Relaxed structures: CuGaO2

In CuGaO2, every O atom was replaced by S or Se. Each began in the structure of CuGaO2, and the atoms and the lattice relaxed within its symmetry.

CuGaSe2 (P63/mmc), relaxed in PBEsol (VASP):
{"group": "P6_3/mmc", "cell": {"a": 3.787, "c": 14.448}, "sites": [["Cu", "2c", "1/3", "2/3", 0.25], ["Ga", "2a", 0, 0, 0], ["Se", "4f", "1/3", "2/3", 0.095]]}
